SrV2F10 (C2)

The starting structure is that of CaCr2F10 (C2), with Cr replaced by V, and Ca replaced by Sr.

VASP relaxed the atoms and the lattice in PBE+U, with PBE PAW potentials (F, V_pv, Sr_sv), a 520 eV cutoff, Gaussian smearing of 0.05 eV, U = 3.25 eV on V d and 4×4×3 k-points along the computed cell's own vectors. r2SCAN was run once at that geometry, with no U, from the same starting spins. The spins are collinear and spin–orbit coupling is left out, so no moment has an orbital part. An atom's moment is the part within a sphere round it, so the atoms' moments needn't add up to the cell's. In a test, such moments on V to Ni lay typically 0.2 to 0.4 μB from measured ordered moments. In a test, a search of spin orders like the one below ended with antiparallel spins for three in four known antiferromagnets, and with parallel ones for seven in eight ferromagnets.

Computing times, on virtual CPUs of a shared Intel Xeon server
Method | k-points | Work | Runs | Total CPU time
PBE+U (VASP) | 4×4×3 | 1 cell of 13 atoms, relaxed | 8 | 6 h
r2SCAN (VASP) | 4×4×3 | 1 cell of 13 atoms, fixed geometry | 1 | 88 min
A total includes any relaxation, mostly from another method's geometry, and further runs for band edges, spin states, other properties or references, whose cells and meshes can differ.

The PBE+U formation energy is against the pure elements, each relaxed by the same method but with no U on V. It includes the fitted corrections of Wang et al. (2021) that the Materials Project uses: −0.462 eV for each F and −1.700 eV for each V. In a test on known compounds, such values lay typically 0.05 eV per atom from measured enthalpies, and over 0.18 in one case of ten. It doesn't show whether the crystal is stable against other compounds.

The crystal is monoclinic (C2). Its 13-atom cell in JSON:
{"lattice_angstrom": [[4.7193, -3.4898, 0.0263], [4.7193, 3.4898, 0.0263], [-3.3345, 0.0, 6.9498]], "species": ["F", "F", "F", "F", "F", "F", "F", "F", "F", "F", "V", "V", "Sr"], "fractional": [[0.2219, 0.2034, 0.3628], [0.7966, 0.7781, 0.6372], [0.7725, 0.8037, 0.1368], [0.1963, 0.2275, 0.8632], [0.9487, 0.0513, 0.5], [0.0598, 0.9402, 0.0], [0.7255, 0.2587, 0.7938], [0.7413, 0.2745, 0.2062], [0.2781, 0.7455, 0.7335], [0.2545, 0.7219, 0.2665], [0.9925, 0.9954, 0.7454], [0.0046, 0.0075, 0.2546], [0.4657, 0.5343, 0.0]]}

Spin moments in μB, in the same order of atoms:
PBE+U: 0.04 −0.04 0.02 −0.02 0.00 0.00 0.02 −0.02 0.02 −0.02 0.98 −0.98 0.00
r2SCAN: 0.05 −0.05 0.02 −0.02 0.00 0.00 0.02 −0.02 0.02 −0.02 0.96 −0.96 0.00

Net spin moment of the 13-atom cell: PBE+U gives 0.00 μB, r2SCAN gives 0.00 μB
Formation energy: PBE+U gives −3.338 eV/atom
Volume: PBE+U gives 17.66 Å³ per atom

In PBE+U the state given has antiparallel spins that cancel, and a gap at the computed k-points. Its spins started with sizes of 3 μB on V. The crystal was first relaxed from a start with parallel spins, and two other patterns of signs were then tried at that geometry. The lower lay 3 meV per atom of V below the first state, so it was relaxed in its turn and is the one given. The first had parallel spins, with a net moment of 2.00 μB for this cell. So small a difference leaves the true order open. The relaxation kept the symmetry of the atoms and their starting spins. Any distortions of under 0.02 Å were then averaged out.